MgLaAgAuAl (C2221)

This crystal was built from MgLaAu2Al (I-4m2) by replacing 50% of the Au by Ag in an ordered pattern.

Method
Structure relaxed by PBEsol in our DFT code. Relaxed separately: the hybrid HSE06 (our DFT code), the machine-learned potential PET-OMat-S and r2SCAN (our DFT code).

Computing times, on virtual CPUs of a shared AMD EPYC server
Method | k-points | One run
PBEsol (our DFT code) | 6×5×6 | 60 s on 1 CPU
r2SCAN (our DFT code) | 6×5×6 | 60 s on 1 CPU
HSE06 (our DFT code) | 6×5×6 | 69 s on 8 CPUs
HISS (our DFT code) | 6×5×6 | 63 s on 8 CPUs
PET-OMat-S | n/a | under 1 s on 1 CPU
One run is the wall time to compute the 10-atom cell from scratch, at fixed geometry with those k-points, plus any analysis of its bands, orbitals and charges, which differs between methods.

HSE06 tends to make a metal's bands too wide and its moments too large, so a GGA is often nearer to measurement. The density of states is a broadened average over interpolated bands, and can be 20% or more from the value at the Fermi level itself.

Properties
Method | Formation energy (eV/atom) | Volume per atom (Å³) | Bulk modulus (GPa) | Density of states within 0.4 eV of E_F (states/eV per atom)
PBEsol | −0.479 | 21.72 | n/a | 0.69
HSE06 | −0.499 | 22.50 | n/a | 0.58
PET-OMat-S | −0.501 | 22.59 | 68 | n/a
r2SCAN | −0.516 | 22.28 | n/a | 0.66

It has no band gap in PBEsol. It has none in HSE06 or HISS either.

Stability
At 0 K, PBEsol finds almost no stiffness against one strain, though PBEsol in the program VASP finds no imaginary vibration at the zone centre.

Structure
The crystal is orthorhombic (C2221). Its primitive cell in extended XYZ format, in Å:
10
Lattice="4.2573 4.2573 0 4.2715 -4.2715 0 -2.1287 -2.1287 -5.972" pbc="T T T"
Mg 4.261 2.125 -2.986
Mg 4.268 -2.139 -2.986
Al 2.156 0.02 -2.986
Al 6.373 -0.035 -2.986
La 0 0 -0.003
La 2.136 -2.136 -5.969
Au 2.129 2.129 -1.368
Au 4.264 -0.007 -4.604
Ag 2.136 -2.136 -1.371
Ag 0 0 -4.601